Relaxed structures: AlN

Shear strain was applied to AlN between [0001] and [11-20]. The strain is the decrease of the right angle between them, in hundredths of a radian. Only the atoms relaxed in the strained cells.

AlN (P63mc), relaxed in BEEF-vdW (VASP):
{"group": "P6_3mc", "cell": {"a": 3.13, "c": 5.02}, "sites": [["Al", "2b", "1/3", "2/3", 0.0018], ["N", "2b", "1/3", "2/3", 0.3832]]}

AlN (P63mc), relaxed in optB88-vdW (CP2K):
{"group": "P6_3mc", "cell": {"a": 3.116, "c": 5.004}, "sites": [["Al", "2b", "1/3", "2/3", 0.002], ["N", "2b", "1/3", "2/3", 0.383]]}

AlN (P63mc), +1.12% shear strain between [0001] and [11-20], relaxed in r2SCAN (our DFT code):
{"group": "Cc", "cell": {"a": 3.107, "b": 5.381, "c": 4.979, "beta": 90.64}, "sites": [["Al", "4a", 0.4994, 0.1667, 0.4983], ["N", "4a", 0.0006, 0.3333, 0.6167]]}

AlN (P63mc), +1.12% shear strain between [0001] and [11-20], relaxed in PBEsol (VASP):
{"group": "Cc", "cell": {"a": 3.114, "b": 5.393, "c": 4.984, "beta": 90.64}, "sites": [["Al", "4a", 0.4994, 0.1667, 0.4985], ["N", "4a", 0.0006, 0.3334, 0.6165]]}

AlN (P63mc), +1.12% shear strain between [0001] and [11-20], relaxed in BEEF-vdW (VASP):
{"group": "Cc", "cell": {"a": 3.13, "b": 5.421, "c": 5.02, "beta": 90.64}, "sites": [["Al", "4a", 0.4994, "1/6", 0.4982], ["N", "4a", 0.0006, 0.3333, 0.6168]]}

AlN (P63mc), +1.12% shear strain between [0001] and [11-20], relaxed in r2SCAN+D3(BJ) (our DFT code):
{"group": "Cc", "cell": {"a": 3.098, "b": 5.365, "c": 4.961, "beta": 90.64}, "sites": [["Al", "4a", 0.4994, "1/6", 0.4984], ["N", "4a", 0.0006, 0.3333, 0.6166]]}

AlN (P63mc), +1.12% shear strain between [0001] and [11-20], relaxed in optB88-vdW (CP2K):
{"group": "Cc", "cell": {"a": 3.116, "b": 5.397, "c": 5.004, "beta": 90.64}, "sites": [["Al", "4a", 0.4994, 0.1667, 0.498], ["N", "4a", 0.0006, 0.3333, 0.617]]}

AlN (P63mc), +2.25% shear strain between [0001] and [11-20], relaxed in r2SCAN (our DFT code):
{"group": "Cc", "cell": {"a": 3.107, "b": 5.381, "c": 4.979, "beta": 91.29}, "sites": [["Al", "4a", 0.4988, 0.1667, 0.4983], ["N", "4a", 0.0012, 0.3334, 0.6167]]}

AlN (P63mc), +2.25% shear strain between [0001] and [11-20], relaxed in PBEsol (VASP):
{"group": "Cc", "cell": {"a": 3.114, "b": 5.393, "c": 4.984, "beta": 91.29}, "sites": [["Al", "4a", 0.4987, 0.1667, 0.4985], ["N", "4a", 0.0013, 0.3334, 0.6165]]}

AlN (P63mc), +2.25% shear strain between [0001] and [11-20], relaxed in BEEF-vdW (VASP):
{"group": "Cc", "cell": {"a": 3.13, "b": 5.421, "c": 5.021, "beta": 91.29}, "sites": [["Al", "4a", 0.4988, 0.1667, 0.4982], ["N", "4a", 0.0012, 0.3334, 0.6168]]}

AlN (P63mc), +2.25% shear strain between [0001] and [11-20], relaxed in r2SCAN+D3(BJ) (our DFT code):
{"group": "Cc", "cell": {"a": 3.098, "b": 5.365, "c": 4.961, "beta": 91.29}, "sites": [["Al", "4a", 0.4988, 0.1667, 0.4984], ["N", "4a", 0.0012, 0.3334, 0.6166]]}

AlN (P63mc), +2.25% shear strain between [0001] and [11-20], relaxed in optB88-vdW (CP2K):
{"group": "Cc", "cell": {"a": 3.116, "b": 5.397, "c": 5.004, "beta": 91.29}, "sites": [["Al", "4a", 0.4988, 0.1667, 0.498], ["N", "4a", 0.0012, 0.3334, 0.617]]}

AlN (P63mc), +3.38% shear strain between [0001] and [11-20], relaxed in r2SCAN (our DFT code):
{"group": "Cc", "cell": {"a": 3.107, "b": 5.381, "c": 4.979, "beta": 91.94}, "sites": [["Al", "4a", 0.4982, 0.1667, 0.4982], ["N", "4a", 0.0018, 0.3335, 0.6168]]}

AlN (P63mc), +3.38% shear strain between [0001] and [11-20], relaxed in PBEsol (VASP):
{"group": "Cc", "cell": {"a": 3.114, "b": 5.393, "c": 4.984, "beta": 91.94}, "sites": [["Al", "4a", 0.4981, 0.1667, 0.4984], ["N", "4a", 0.0019, 0.3335, 0.6166]]}

AlN (P63mc), +3.38% shear strain between [0001] and [11-20], relaxed in BEEF-vdW (VASP):
{"group": "Cc", "cell": {"a": 3.13, "b": 5.421, "c": 5.021, "beta": 91.94}, "sites": [["Al", "4a", 0.4982, 0.1667, 0.4981], ["N", "4a", 0.0018, 0.3335, 0.6169]]}

AlN (P63mc), +3.38% shear strain between [0001] and [11-20], relaxed in r2SCAN+D3(BJ) (our DFT code):
{"group": "Cc", "cell": {"a": 3.098, "b": 5.365, "c": 4.962, "beta": 91.94}, "sites": [["Al", "4a", 0.4981, 0.1667, 0.4983], ["N", "4a", 0.0019, 0.3335, 0.6167]]}

AlN (P63mc), +3.38% shear strain between [0001] and [11-20], relaxed in optB88-vdW (CP2K):
{"group": "Cc", "cell": {"a": 3.116, "b": 5.397, "c": 5.005, "beta": 91.94}, "sites": [["Al", "4a", 0.4982, 0.1667, 0.498], ["N", "4a", 0.0018, 0.3335, 0.617]]}
